Relaxed structures: YOCl

In YOCl, every Cl atom was replaced by Br or I. Each began in the structure of YOCl, and the atoms and the lattice relaxed within its symmetry.

YOCl (R-3m), relaxed in PBEsol+D3(BJ) (our DFT code):
{"group": "R-3m", "cell": {"a": 3.741, "c": 27.109}, "sites": [["Cl", "6c", 0, 0, 0.3848], ["O", "6c", 0, 0, 0.1357], ["Y", "6c", 0, 0, 0.2189]]}

YOCl (R-3m), relaxed in optPBE-vdW (VASP):
{"group": "R-3m", "cell": {"a": 3.815, "c": 28.277}, "sites": [["Cl", "6c", 0, 0, 0.3875], ["O", "6c", 0, 0, 0.1365], ["Y", "6c", 0, 0, 0.2176]]}

YOCl (R-3m), relaxed in LDA (SIESTA):
{"group": "R-3m", "cell": {"a": 3.734, "c": 26.833}, "sites": [["Cl", "6c", 0, 0, 0.3841], ["O", "6c", 0, 0, 0.1355], ["Y", "6c", 0, 0, 0.2193]]}

YOBr (R-3m), relaxed in rVV10 (VASP):
{"group": "R-3m", "cell": {"a": 3.855, "c": 29.744}, "sites": [["Br", "6c", 0, 0, 0.3862], ["O", "6c", 0, 0, 0.1376], ["Y", "6c", 0, 0, 0.215]]}

YOBr (R-3m), relaxed in PBEsol+D3(BJ) (our DFT code):
{"group": "R-3m", "cell": {"a": 3.766, "c": 28.806}, "sites": [["Br", "6c", 0, 0, 0.385], ["O", "6c", 0, 0, 0.1373], ["Y", "6c", 0, 0, 0.2156]]}

YOBr (R-3m), relaxed in optPBE-vdW (VASP):
{"group": "R-3m", "cell": {"a": 3.853, "c": 30.174}, "sites": [["Br", "6c", 0, 0, 0.3883], ["O", "6c", 0, 0, 0.1382], ["Y", "6c", 0, 0, 0.2141]]}

YOBr (R-3m), relaxed in r2SCAN+D3(BJ)-ATM (our DFT code):
{"group": "R-3m", "cell": {"a": 3.822, "c": 29.845}, "sites": [["Br", "6c", 0, 0, 0.3882], ["O", "6c", 0, 0, 0.1382], ["Y", "6c", 0, 0, 0.2141]]}

YOBr (R-3m), relaxed in LDA (SIESTA):
{"group": "R-3m", "cell": {"a": 3.758, "c": 28.722}, "sites": [["Br", "6c", 0, 0, 0.3851], ["O", "6c", 0, 0, 0.1373], ["Y", "6c", 0, 0, 0.2157]]}

YOI (R-3m), relaxed in rVV10 (VASP):
{"group": "R-3m", "cell": {"a": 3.94, "c": 32.11}, "sites": [["I", "6c", 0, 0, 0.3875], ["O", "6c", 0, 0, 0.1397], ["Y", "6c", 0, 0, 0.2106]]}

YOI (R-3m), relaxed in PBEsol+D3(BJ) (our DFT code):
{"group": "R-3m", "cell": {"a": 3.831, "c": 30.904}, "sites": [["I", "6c", 0, 0, 0.3855], ["O", "6c", 0, 0, 0.1391], ["Y", "6c", 0, 0, 0.2116]]}

YOI (R-3m), relaxed in optPBE-vdW (VASP):
{"group": "R-3m", "cell": {"a": 3.939, "c": 32.531}, "sites": [["I", "6c", 0, 0, 0.3895], ["O", "6c", 0, 0, 0.1402], ["Y", "6c", 0, 0, 0.2099]]}

YOI (R-3m), relaxed in r2SCAN+D3(BJ)-ATM (our DFT code):
{"group": "R-3m", "cell": {"a": 3.908, "c": 32.173}, "sites": [["I", "6c", 0, 0, 0.3892], ["O", "6c", 0, 0, 0.1402], ["Y", "6c", 0, 0, 0.21]]}

YOI (R-3m), relaxed in LDA (SIESTA):
{"group": "R-3m", "cell": {"a": 3.833, "c": 31.065}, "sites": [["I", "6c", 0, 0, 0.3864], ["O", "6c", 0, 0, 0.1393], ["Y", "6c", 0, 0, 0.2113]]}

YOBr (R-3m), held on the lattice of YOCl, relaxed in rVV10 (VASP):
{"group": "R-3m", "cell": {"a": 3.819, "c": 27.825}, "sites": [["Br", "6c", 0, 0, 0.3812], ["O", "6c", 0, 0, 0.136], ["Y", "6c", 0, 0, 0.2175]]}

YOBr (R-3m), held on the lattice of YOCl, relaxed in r2SCAN+D3(BJ) (our DFT code):
{"group": "R-3m", "cell": {"a": 3.784, "c": 27.919}, "sites": [["Br", "6c", 0, 0, 0.3825], ["O", "6c", 0, 0, 0.1365], ["Y", "6c", 0, 0, 0.2169]]}

YOBr (R-3m), held on the lattice of YOCl, relaxed in PBEsol+D3(BJ) (our DFT code):
{"group": "R-3m", "cell": {"a": 3.741, "c": 27.112}, "sites": [["Br", "6c", 0, 0, 0.3806], ["O", "6c", 0, 0, 0.1358], ["Y", "6c", 0, 0, 0.2178]]}

YOBr (R-3m), held on the lattice of YOCl, relaxed in optPBE-vdW (VASP):
{"group": "R-3m", "cell": {"a": 3.815, "c": 28.28}, "sites": [["Br", "6c", 0, 0, 0.3828], ["O", "6c", 0, 0, 0.1365], ["Y", "6c", 0, 0, 0.2167]]}

YOBr (R-3m), held on the lattice of YOCl, relaxed in r2SCAN+D3(BJ)-ATM (our DFT code):
{"group": "R-3m", "cell": {"a": 3.786, "c": 28.061}, "sites": [["Br", "6c", 0, 0, 0.3828], ["O", "6c", 0, 0, 0.1366], ["Y", "6c", 0, 0, 0.2167]]}

YOBr (R-3m), held on the lattice of YOCl, relaxed in LDA (SIESTA):
{"group": "R-3m", "cell": {"a": 3.734, "c": 26.839}, "sites": [["Br", "6c", 0, 0, 0.3803], ["O", "6c", 0, 0, 0.1356], ["Y", "6c", 0, 0, 0.2181]]}
